Relaxed structures: Sb4As3Br3

Sheets with different numbers of (100) layers were taken from layered Sb4As3Br3, stacked as in the bulk. Indices refer to the conventional cell of the ordered crystal (C2/m). Each sheet stands free in vacuum, and its atoms and in-plane lattice relaxed.

A sheet of Sb4As3Br3 (C2/m), 1 layer, relaxed in PBE+D3(BJ):
10
Lattice="7.1963 0 0 0 4.0112 0 0 0 19.9897" pbc="T T F"
Br 1.205 2.006 6.446
As 4.613 0 6.51
Sb 5.708 2.006 8.002
Sb 2.562 0 8.215
Br 0 0 9.995
As 3.598 2.006 9.995
Sb 4.634 0 11.774
Sb 1.489 2.006 11.988
As 2.584 0 13.48
Br 5.991 2.006 13.544

A sheet of Sb4As3Br3 (C2/m), 2 layers, relaxed in PBE+D3(BJ):
20
Lattice="7.2546 0 0 0 4.0251 0 0 0 29.372" pbc="T T F"
Br 1.237 2.013 6.394
As 4.594 0 6.518
Sb 5.655 2.013 8.033
Sb 2.487 0 8.127
As 3.534 2.013 9.926
Br 7.205 0 10.015
Sb 4.56 0 11.657
Sb 1.444 2.013 12.023
Br 6.053 2.013 13.392
As 2.568 0 13.496
As 3.716 2.013 15.876
Br 0.23 0 15.98
Sb 4.84 0 17.349
Sb 1.724 2.013 17.716
As 2.749 0 19.446
Br 6.333 2.013 19.357
Sb 3.797 2.013 21.245
Sb 0.629 0 21.339
As 1.69 2.013 22.855
Br 5.046 0 22.978
